Tetragonal InY2AlN4 from first principles

InY2AlN4 was derived from InGa2AlN4 (P-4m2; itself made from GaAlN2 by substitution) by replacing Ga by Y.

Structure relaxed by PBE in the program VASP. Also run on that structure: the hybrid HSE06@PBE (GPAW) and r2SCAN (GPAW). Relaxed separately: the machine-learned potential PET-OMat-S.

Computing times, on virtual CPUs of a shared server
Method | k-points | One run
PBE (VASP) | 8×8×3 | not given
r2SCAN (GPAW) | 8×8×3 | 3.8 min on 6 CPUs
HSE06@PBE (GPAW) | 4×4×2 | 3.7 min on 2 CPUs
PET-OMat-S | n/a | under 1 s on 1 CPU
One run is the wall time to compute the 8-atom cell from scratch, at fixed geometry with those k-points, plus any analysis of its bands, orbitals and charges, which differs between methods.

Property | Method and value
Band gap (eV) | PBE gives 0.17, HSE06@PBE gives 1.20, r2SCAN gives 0.52
Formation energy (eV/atom) | PBE gives −0.931, PET-OMat-S gives −0.992
Volume per atom (Å³) | PBE gives 15.22, PET-OMat-S gives 15.23
Bulk modulus (GPa) | PET-OMat-S gives 119

At 0 K, PET-OMat-S finds no imaginary vibration in a supercell of 32 atoms.

The crystal is tetragonal (P-4m2). Its primitive cell in JSON:
{"lattice_angstrom": [[3.7363, 0.0, 0.0], [0.0, 3.7363, 0.0], [0.0, 0.0, 8.7222]], "species": ["N", "N", "N", "N", "Al", "Y", "Y", "In"], "fractional": [[0.5, 0.0, 0.0696], [0.0, 0.5, 0.9304], [0.5, 0.0, 0.6399], [0.0, 0.5, 0.3601], [0.5, 0.5, 0.0], [0.0, 0.0, 0.7866], [0.0, 0.0, 0.2134], [0.5, 0.5, 0.5]]}

Y has 4 N at 2.25 to 2.26 Å; Al has 4 N at 1.96 Å; In has 4 N at 2.23 Å.